Relaxed structures: Li2AgAl

In Li2AgAl, one Al atom in 8 was replaced by Zn or Pb. All runs used one cell of 32 atoms, in which the atoms and the lattice relaxed.

Zn substituting for Al in Li2AgAl (F-43m), 1 in 8, relaxed in PBEsol (Quantum ESPRESSO):
{"group": "F-43m", "cell": {"a": 12.443}, "sites": [["Ag", "16e", 0.1249, 0.1249, 0.3751], ["Ag", "16e", 0.1267, 0.1267, 0.8733], ["Al", "4b", 0, 0, 0.5], ["Al", "24g", 0.0017, 0.25, 0.25], ["Li", "4c", 0.25, 0.25, 0.25], ["Li", "4d", 0.25, 0.25, 0.75], ["Li", "16e", 0.1221, 0.1221, 0.1221], ["Li", "16e", 0.1252, 0.1252, 0.6252], ["Li", "24f", 0, 0, 0.2514], ["Zn", "4a", 0, 0, 0]]}

Pb substituting for Al in Li2AgAl (F-43m), 1 in 8, relaxed in PBEsol (Quantum ESPRESSO):
{"group": "F-43m", "cell": {"a": 12.558}, "sites": [["Ag", "16e", 0.1253, 0.1253, 0.3747], ["Ag", "16e", 0.1314, 0.1314, 0.8686], ["Al", "4b", 0, 0, 0.5], ["Al", "24g", 0.0004, 0.25, 0.25], ["Li", "4c", 0.25, 0.25, 0.25], ["Li", "4d", 0.25, 0.25, 0.75], ["Li", "16e", 0.1255, 0.1255, 0.6255], ["Li", "16e", 0.128, 0.128, 0.128], ["Li", "24f", 0, 0, 0.2497], ["Pb", "4a", 0, 0, 0]]}
